Relaxed structures: ZrIr2Co

In ZrIr2Co, a fraction x of the Co atoms was replaced by Fe. Every composition used one cell of 12 atoms with 3 of these sites, and the atoms and the lattice relaxed.

ZrIr2Co (C2/m), relaxed in PBEsol:
{"group": "C2/m", "cell": {"a": 5.464, "b": 5.462, "c": 3.849, "beta": 90.02}, "sites": [["Co", "2b", 0, 0.5, 0], ["Ir", "4f", 0.25, 0.25, 0.5], ["Zr", "2a", 0, 0, 0]]}

ZrIr2Co (started in C2/m), relaxed in HISS:
{"group": "Cmmm", "cell": {"a": 5.484, "b": 5.486, "c": 3.805}, "sites": [["Co", "2b", 0, 0.5, 0], ["Ir", "4f", 0.25, 0.25, 0.5], ["Zr", "2a", 0, 0, 0]]}

Zr3Ir6FeCo2 (C2/m), spin-polarized, not the ground state, relaxed in r2SCAN (doubtful):
{"group": "C2/m", "cell": {"a": 9.35, "b": 5.764, "c": 6.826, "beta": 95.37}, "sites": [["Co", "4i", 0.168, 0.5, 0.1696], ["Fe", "2c", 0, 0, 0.5], ["Ir", "4f", 0.25, 0.25, 0.5], ["Ir", "8j", 0.0789, 0.2489, 0.8313], ["Zr", "2d", 0, 0.5, 0.5], ["Zr", "4i", 0.1729, 0, 0.1603]]}

Zr3Ir6Fe2Co (C2/m), spin-polarized, relaxed in r2SCAN (doubtful):
{"group": "C2/m", "cell": {"a": 9.341, "b": 5.8, "c": 6.845, "beta": 96.25}, "sites": [["Co", "2b", 0, 0.5, 0], ["Fe", "4i", 0.165, 0, 0.6654], ["Ir", "4e", 0.25, 0.25, 0], ["Ir", "8j", 0.094, 0.2469, 0.3396], ["Zr", "2a", 0, 0, 0], ["Zr", "4i", 0.1526, 0.5, 0.6788]]}

ZrIr2Fe (P4/mmm), spin-polarized, relaxed in PBEsol:
{"group": "P4/mmm", "cell": {"a": 3.923, "c": 3.804}, "sites": [["Fe", "1c", 0.5, 0.5, 0], ["Ir", "2e", 0, 0.5, 0.5], ["Zr", "1a", 0, 0, 0]]}

ZrIr2Fe (started in P4/mmm), spin-polarized, relaxed in r2SCAN (doubtful):
{"group": "C2/m", "cell": {"a": 5.837, "b": 5.839, "c": 3.634, "beta": 90.09}, "sites": [["Fe", "2b", 0, 0.5, 0], ["Ir", "4f", 0.25, 0.25, 0.5], ["Zr", "2a", 0, 0, 0]]}
